Relaxed structures: Pd4NiCu3

Superlattices of Pd4NiCu3 and Pt4NiCu3 were built with (001) interfaces. Each has n planes of Pd and then n of Pt, and n was varied. Each stands free: its atoms and lattice relaxed, so the two kinds of layer share one in-plane lattice. The two pure crystals are given unstrained, in the same structure.

Pd4NiCu3 (P4/mmm), spin-polarized, relaxed in LDA:
{"group": "P4/mmm", "cell": {"a": 4.092, "c": 5.97}, "sites": [["Cu", "1b", 0, 0, 0.5], ["Cu", "1c", 0.5, 0.5, 0], ["Cu", "1d", 0.5, 0.5, 0.5], ["Ni", "1a", 0, 0, 0], ["Pd", "4i", 0, 0.5, 0.2484]]}

Pd2Pt2NiCu3 (P4mm), 1 + 1 superlattice, spin-polarized, relaxed in LDA:
{"group": "P4mm", "cell": {"a": 3.822, "c": 6.937}, "sites": [["Cu", "1a", 0, 0, 0.5011], ["Cu", "1b", 0.5, 0.5, 0.5018], ["Cu", "1b", 0.5, 0.5, 0.9976], ["Ni", "1a", 0, 0, 0.0004], ["Pd", "2c", 0, 0.5, 0.752], ["Pt", "2c", 0, 0.5, 0.2475]]}

Pd2Pt2NiCu3 (P4mm), 1 + 1 superlattice, spin-polarized, relaxed in r2SCAN:
{"group": "P4mm", "cell": {"a": 3.912, "c": 6.946}, "sites": [["Cu", "1a", 0, 0, 0.5004], ["Cu", "1b", 0.5, 0.5, 0.501], ["Cu", "1b", 0.5, 0.5, 0.9983], ["Ni", "1a", 0, 0, 0.0012], ["Pd", "2c", 0, 0.5, 0.7524], ["Pt", "2c", 0, 0.5, 0.2471]]}

Pd2Pt2NiCu3 (P4/mmm), 2 + 2 superlattice, spin-polarized, relaxed in LDA:
{"group": "P4/mmm", "cell": {"a": 3.82, "c": 13.893}, "sites": [["Cu", "1a", 0, 0, 0], ["Cu", "1b", 0, 0, 0.5], ["Cu", "1c", 0.5, 0.5, 0], ["Cu", "1d", 0.5, 0.5, 0.5], ["Cu", "2h", 0.5, 0.5, 0.2528], ["Ni", "2g", 0, 0, 0.2512], ["Pd", "4i", 0, 0.5, 0.3756], ["Pt", "4i", 0, 0.5, 0.1279]]}

Pd2Pt2NiCu3 (P4/mmm), 2 + 2 superlattice, spin-polarized, relaxed in r2SCAN:
{"group": "P4/mmm", "cell": {"a": 3.903, "c": 13.948}, "sites": [["Cu", "1a", 0, 0, 0], ["Cu", "1b", 0, 0, 0.5], ["Cu", "1c", 0.5, 0.5, 0], ["Cu", "1d", 0.5, 0.5, 0.5], ["Cu", "2h", 0.5, 0.5, 0.2522], ["Ni", "2g", 0, 0, 0.2506], ["Pd", "4i", 0, 0.5, 0.3752], ["Pt", "4i", 0, 0.5, 0.1279]]}

Pt4NiCu3 (P4/mmm), spin-polarized, relaxed in LDA:
{"group": "P4/mmm", "cell": {"a": 3.822, "c": 7.021}, "sites": [["Cu", "1b", 0, 0, 0.5], ["Cu", "1c", 0.5, 0.5, 0], ["Cu", "1d", 0.5, 0.5, 0.5], ["Ni", "1a", 0, 0, 0], ["Pt", "4i", 0, 0.5, 0.2474]]}

Pt4NiCu3 (P4/mmm), spin-polarized, relaxed in r2SCAN:
{"group": "P4/mmm", "cell": {"a": 3.889, "c": 7.083}, "sites": [["Cu", "1b", 0, 0, 0.5], ["Cu", "1c", 0.5, 0.5, 0], ["Cu", "1d", 0.5, 0.5, 0.5], ["Ni", "1a", 0, 0, 0], ["Pt", "4i", 0, 0.5, 0.2471]]}
